Tetragonal Sr4Ca3 from first principles

The starting structure is a calculated one from the Alexandria database (agm003258703).

Structure relaxed by r2SCAN in our DFT code. Also run on that structure: the hybrid HSE06 (our DFT code). Relaxed separately: PBEsol (our DFT code) and the machine-learned potential PET-MAD-S 1.6.

Computing times, on virtual CPUs of a shared AMD EPYC server
Method | k-points | One run
r2SCAN (our DFT code) | 9×9×9 | 2.4 min on 1 CPU
r2SCAN (VASP) | 9×9×9 | not given
PBEsol (our DFT code) | 9×9×9 | 61 s on 1 CPU
v2-sregTM (VASP) | 9×9×9 | not given
HLE17 (VASP) | 9×9×9 | not given
r2SCAN+SOC (our DFT code) | 9×9×9 | 70 s on 4 CPUs
HSE06 (our DFT code) | 9×9×9 | 62 s on 16 CPUs
PET-MAD-S 1.6 | n/a | under 1 s on 1 CPU
One run is the wall time to compute the 7-atom cell from scratch, at fixed geometry with those k-points, plus any analysis of its bands, orbitals and charges, which differs between methods.

HSE06 tends to make a metal's bands too wide and its moments too large, so a GGA is often nearer to measurement. The density of states is a broadened average over interpolated bands, and can be 20% or more from the value at the Fermi level itself.

data_Sr4Ca3
_symmetry_space_group_name_H-M 'I4/mmm'
_symmetry_Int_Tables_number 139
_cell_length_a 4.699
_cell_length_b 4.699
_cell_length_c 31.99
_cell_angle_alpha 90
_cell_angle_beta 90
_cell_angle_gamma 90
loop_
_atom_site_label
_atom_site_fract_x
_atom_site_fract_y
_atom_site_fract_z
Ca1 0 0 0
Ca2 0 0 0.2809
Sr1 0 0 0.1488
Sr2 0 0 0.43

Property | r2SCAN | HSE06 | PBEsol | PET-MAD-S 1.6
Formation energy (eV/atom) | 0.023 | n/a | 0.017 | 0.015
Volume per atom (Å³) | 50.44 | n/a | 46.43 | 50.21
Bulk modulus (GPa) | n/a | n/a | 14 | 14
Density of states at E_F (states/eV per atom) | 1.46 | 1.22 | 1.34 | n/a
Shear modulus (GPa) | n/a | n/a | 6 | 7
Highest phonon at Γ (cm⁻¹) | n/a | n/a | 154 | 146

It has no band gap in r2SCAN. It has none in HSE06 either.

At 0 K, PBEsol finds no imaginary vibration at the zone centre. In r2SCAN it is unstable against its elements.